Relaxed structures: HfSSe

Sheets with different numbers of (0001) layers were taken from layered HfSSe, stacked as in the bulk. Each sheet stands free in vacuum, and its atoms and in-plane lattice relaxed.

A sheet of HfSSe (P3m1), 2 layers, relaxed in PBE+D3(BJ) (VASP):
6
Lattice="3.6631 0 0 -1.8316 3.1724 0 0 0 21.9619" pbc="T T F"
S 0 2.115 6.488
Hf 1.832 1.057 7.89
Se 0 0 9.521
S 0 2.115 12.441
Hf 1.832 1.057 13.84
Se 0 0 15.475

A sheet of HfSSe (P3m1), 4 layers, relaxed in PBE+D3(BJ) (VASP):
12
Lattice="3.6598 0 0 -1.8299 3.1695 0 0 0 33.8176" pbc="T T F"
S 0 2.113 6.491
Hf 1.83 1.057 7.895
Se 0 0 9.527
S 0 2.113 12.431
Hf 1.83 1.057 13.831
Se 0 0 15.462
S 0 2.113 18.356
Hf 1.83 1.057 19.756
Se 0 0 21.387
S 0 2.113 24.291
Hf 1.83 1.057 25.692
Se 0 0 27.327
